Computed properties of TlCuAl2O4 (P-6m2)

TlCuAl2O4 was modelled from InCuGa2O4 (P-6m2; itself made from CuGaO2 by substitution) by replacing Ga by Al, then replacing In by Tl.

Method
The geometry is from PBE (our DFT code, 420 eV cutoff) under symmetry constraints. Values from the machine-learned potential SevenNet-l3i5 follow a separate relaxation.

Computing times, on virtual CPUs of a shared Intel Xeon (Granite Rapids) server
Method | k-points | One run
PBE (our DFT code) | 15×15×3 | 1.9 min on 1 CPU
LAK (VASP) | 15×15×3 | not given
HSE06+D3(BJ)-ATM (our DFT code) | 8×8×2 | 4.3 min on 2 CPUs
SevenNet-l3i5 | n/a | under 1 s on 1 CPU
One run is the wall time to compute the 8-atom cell from scratch, at fixed geometry with those k-points, plus any analysis of its bands, orbitals and charges, which differs between methods.

The density of states is a broadened average over interpolated bands, and can be 20% or more from the value at the Fermi level itself. The spins were started parallel, and another order may lie lower.

Structure
Hexagonal, P-6m2 (No. 187), with a = 2.943 Å, c = 12.593 Å
O 2h (1/3, 2/3, 0.2010), 2i (2/3, 1/3, 0.3533)
Cu 1f (2/3, 1/3, 1/2)
Al 2g (0, 0, 0.2734)
Tl 1c (1/3, 2/3, 0)

Properties
Property | PBE | SevenNet-l3i5
Formation energy (eV/atom) | −1.965 | −2.012
Spin moment per atom (μB) | 0.02 | n/a
Volume per atom (Å³) | 11.80 | 11.81
Bulk modulus (GPa) | n/a | 144
Density of states at E_F (states/eV per atom) | 0.16 | n/a

It has no band gap in PBE.

Stability
At 0 K, SevenNet-l3i5 finds no imaginary vibration in a supercell of 32 atoms.